Mg9InSi2 (P4/mmm)

Mg9InSi2 was derived from Mg9InGa2 (P4/mmm) by replacing Ga by Si.

VASP relaxed the cell in r2SCAN, with PBE PAW potentials (Mg, Si, In_d), a 450 eV cutoff, Gaussian smearing of 0.1 eV. A copy was also relaxed with PBEsol (VASP) and the machine-learned potential SevenNet-0.

Computing times, on virtual CPUs of a shared Intel Xeon server
Method | k-points | One run
r2SCAN (VASP) | 8×8×3 | not given
r2SCAN (GPAW) | 8×8×3 | 5.1 min on 8 CPUs
PBEsol (VASP) | 8×8×3 | not given
r2SCAN+rVV10 (VASP) | 8×8×3 | not given
HSE06 (VASP) | 8×8×4 | not given
SevenNet-0 | n/a | under 1 s on 1 CPU
One run is the wall time to compute the 12-atom cell from scratch, at fixed geometry with those k-points, plus any analysis of its bands, orbitals and charges, which differs between methods. HSE06 (VASP) takes its exact exchange from every second k-point along each axis.

The density of states is a broadened average over interpolated bands, and can be 20% or more from the value at the Fermi level itself.

The crystal is tetragonal (P4/mmm). Its primitive cell in extended XYZ format, in Å:
12
Lattice="4.2937 0 0 0 4.2937 0 0 0 13.0169" pbc="T T T"
Mg 0 0 0
Mg 0 2.147 6.508
Mg 2.147 0 6.508
Mg 0 0 4.418
Mg 0 0 8.599
Mg 0 2.147 2.313
Mg 0 2.147 10.704
Mg 2.147 0 2.313
Mg 2.147 0 10.704
Si 2.147 2.147 4.391
Si 2.147 2.147 8.626
In 2.147 2.147 0

Property | Method and value
Formation energy (eV/atom) | r2SCAN gives −0.024, PBEsol gives −0.042, SevenNet-0 gives 0.015
Volume per atom (Å³) | r2SCAN gives 20.00, PBEsol gives 19.99, SevenNet-0 gives 20.70
Bulk modulus (GPa) | PBEsol gives 49, SevenNet-0 gives 40
Density of states within 0.4 eV of E_F (states/eV per atom) | r2SCAN gives 0.34, PBEsol gives 0.37
Shear modulus (GPa) | PBEsol gives 27, SevenNet-0 gives 10
Debye temperature from elasticity (K) | PBEsol gives 384, SevenNet-0 gives 235
Highest phonon at Γ (cm⁻¹) | PBEsol gives 285, SevenNet-0 gives 233

It has no band gap in r2SCAN. It has none in HSE06 either.

At 0 K, PBEsol finds no imaginary vibration at the zone centre, though SevenNet-0 finds it unstable, with imaginary vibration in a supercell of 48 atoms (down to 33i cm⁻¹).